TiMoTaO6 (P-31c)

The starting structure is a calculated one from the Alexandria database (agm005075011).

How was it computed?
VASP relaxed the cell in r2SCAN, with PBE PAW potentials (O, Ti_sv, Mo_sv, Ta_pv), a 520 eV cutoff, Gaussian smearing of 0.02 eV. That geometry also served for the hybrid HSE06 (VASP). A copy was also relaxed with PBEsol (VASP).

Computing times, on virtual CPUs of a shared AMD EPYC server
Method | k-points | One run
r2SCAN (VASP) | 5×5×3 | not given
r2SCAN (GPAW) | 5×5×3 | 12 min on 8 CPUs
PBEsol (VASP) | 5×5×3 | not given
TASK (VASP) | 5×5×3 | not given
HSE06 (VASP) | 3×3×2 | not given
PBEsol+DMFT (w2dynamics) | 8×8×4 | not given
One run is the wall time to compute the 18-atom cell from scratch, at fixed geometry with those k-points, plus any analysis of its bands, orbitals and charges, which differs between methods. DMFT's k-points and times are for primitive cells, which can have fewer atoms, and one run covers its bands and all the iterations of its loop.

The spins were started parallel, and another order may lie lower.

Where are the atoms?
The crystal is trigonal (P-31c). Its primitive cell in POSCAR format:
TiMoTaO6
1.0
2.5649 4.4426 0
2.5649 -4.4426 0
0 0 -8.9017
O Ti Mo Ta
12 2 2 2
Direct
0.0027 0.3468 0.1321
0.9973 0.6532 0.8679
0.6532 0.6558 0.1321
0.3468 0.3442 0.8679
0.3442 0.9973 0.1321
0.6558 0.0027 0.8679
0.6532 0.9973 0.3679
0.3468 0.0027 0.6321
0.3442 0.3468 0.3679
0.6558 0.6532 0.6321
0.0027 0.6558 0.3679
0.9973 0.3442 0.6321
0.3333 0.6667 0.25
0.6667 0.3333 0.75
0 0 0
0 0 0.5
0.6667 0.3333 0.25
0.3333 0.6667 0.75

What does the calculation predict?
Band gap (eV): r2SCAN gives 0.59, HSE06 gives 1.64, PBEsol gives 0.00
Formation energy (eV/atom): r2SCAN gives −2.793, PBEsol gives −2.553
Spin moment per atom (μB): r2SCAN gives 0.33, HSE06 gives 0.33, PBEsol gives 0.33
Volume per atom (Å³): r2SCAN gives 11.27, PBEsol gives 10.99

In r2SCAN the valence edge is mainly Mo d and O p; the conduction edge is mainly Ti d and Mo d. Dynamical mean-field theory (PBEsol+DMFT in w2dynamics; U = 3.7 eV and J = 0.53 eV on Mo d; U = 4.6 eV and J = 0.57 eV on Ti d; a static U of 8 eV on O p) describes the paramagnet at 600 K. Such results depend on U and J, and a gap is typically 0.6 eV off. The paramagnet is an insulator, whose states are 80% Ti and Mo d just below the gap and 67% just above. It has a gap of about 1.7 eV and unscreened d moments of up to 2.8 μB.

What is known of its stability?
At 0 K, the machine-learned potential SevenNet-0 finds no imaginary vibration in a supercell of 72 atoms.